Magnetic moments of Cr2Ge2O7 (C2/m)

The starting structure is that of Sc2Si2O7 (C2/m), with Sc replaced by Cr, and Si replaced by Ge.

Method
VASP relaxed the atoms and the lattice in PBE+U, with PBE PAW potentials (O, Cr_pv, Ge_d), a 520 eV cutoff, Gaussian smearing of 0.05 eV, U = 3.7 eV on Cr d and 5×5×3 k-points along the computed cell's own vectors. r2SCAN was run once at that geometry, with no U, from the same starting spins. Its potential for Cr has the 3p shell in the core. The spins are collinear and spin–orbit coupling is left out, so no moment has an orbital part. An atom's moment is the part within a sphere round it, so the atoms' moments needn't add up to the cell's. In a test, such moments on V to Ni lay typically 0.2 to 0.4 μB from measured ordered moments. In a test, a search of spin orders like the one below ended with antiparallel spins for three in four known antiferromagnets, and with parallel ones for seven in eight ferromagnets.

Computing times, on virtual CPUs of a shared Intel Xeon server
Method | k-points | Work | Runs | Total CPU time
PBE+U (VASP) | 5×5×3 | 1 cell of 22 atoms, relaxed | 8 | 3.7 h
r2SCAN (VASP) | 5×5×3 | 1 cell of 22 atoms, fixed geometry | 1 | 74 min
A total includes any relaxation, mostly from another method's geometry, and further runs for band edges, spin states, other properties or references, whose cells and meshes can differ.

The PBE+U formation energy is against the pure elements, each relaxed by the same method but with no U on Cr. It includes the fitted corrections of Wang et al. (2021) that the Materials Project uses: −0.687 eV for each O and −1.999 eV for each Cr. In a test on known compounds, such values lay typically 0.05 eV per atom from measured enthalpies, and over 0.18 in one case of ten. It doesn't show whether the crystal is stable against other compounds.

Results
Property | Method and value
Net spin moment of the 22-atom cell | PBE+U gives 0.00 μB, r2SCAN gives 0.00 μB
Formation energy | PBE+U gives −2.140 eV/atom
Volume | PBE+U gives 11.95 Å³ per atom

In PBE+U the state given has antiparallel spins that cancel, and a gap at the computed k-points. Its spins started with sizes of 4 μB on Cr. The cell was doubled to hold this order. The crystal was first relaxed from a start with parallel spins, and two other patterns of signs were then tried at that geometry. The lower lay 4 meV per atom of Cr below the first state, so it was relaxed in its turn and is the one given. The first had parallel spins, with a net moment of 12.00 μB for this cell. So small a difference leaves the true order open. The relaxation kept the symmetry of the atoms and their starting spins. Any distortions of under 0.02 Å were then averaged out.

Structure
The crystal is monoclinic (C2/m). Its 22-atom cell in JSON:
{"lattice_angstrom": [[3.098, -4.3655, 0.024], [3.098, 4.3655, 0.024], [-1.8993, 0.0, 9.7039]], "species": ["O", "O", "O", "O", "O", "O", "O", "O", "O", "O", "O", "O", "O", "O", "Cr", "Cr", "Cr", "Cr", "Ge", "Ge", "Ge", "Ge"], "fractional": [[0.9357, 0.5881, 0.3998], [0.4119, 0.0643, 0.1002], [0.0643, 0.4119, 0.1002], [0.5881, 0.9357, 0.3998], [0.0, 0.0, 0.25], [0.5785, 0.5785, 0.133], [0.4215, 0.4215, 0.367], [0.9357, 0.5881, 0.8998], [0.4119, 0.0643, 0.6002], [0.0643, 0.4119, 0.6002], [0.5881, 0.9357, 0.8998], [0.0, 0.0, 0.75], [0.5785, 0.5785, 0.633], [0.4215, 0.4215, 0.867], [0.3149, 0.6851, 0.0], [0.6851, 0.3149, 0.0], [0.3149, 0.6851, 0.5], [0.6851, 0.3149, 0.5], [0.2476, 0.2476, 0.1959], [0.7524, 0.7524, 0.3041], [0.2476, 0.2476, 0.6959], [0.7524, 0.7524, 0.8041]]}

Spin moments in μB, in the same order of atoms:
PBE+U: 0.00 0.00 0.00 0.00 0.00 0.00 0.00 0.00 0.00 0.00 0.00 0.00 0.00 0.00 2.94 −2.94 −2.94 2.94 0.00 0.00 0.00 0.00
r2SCAN: 0.00 0.00 0.00 0.00 0.00 0.00 0.00 0.00 0.00 0.00 0.00 0.00 0.00 0.00 2.87 −2.87 −2.87 2.87 0.00 0.00 0.00 0.00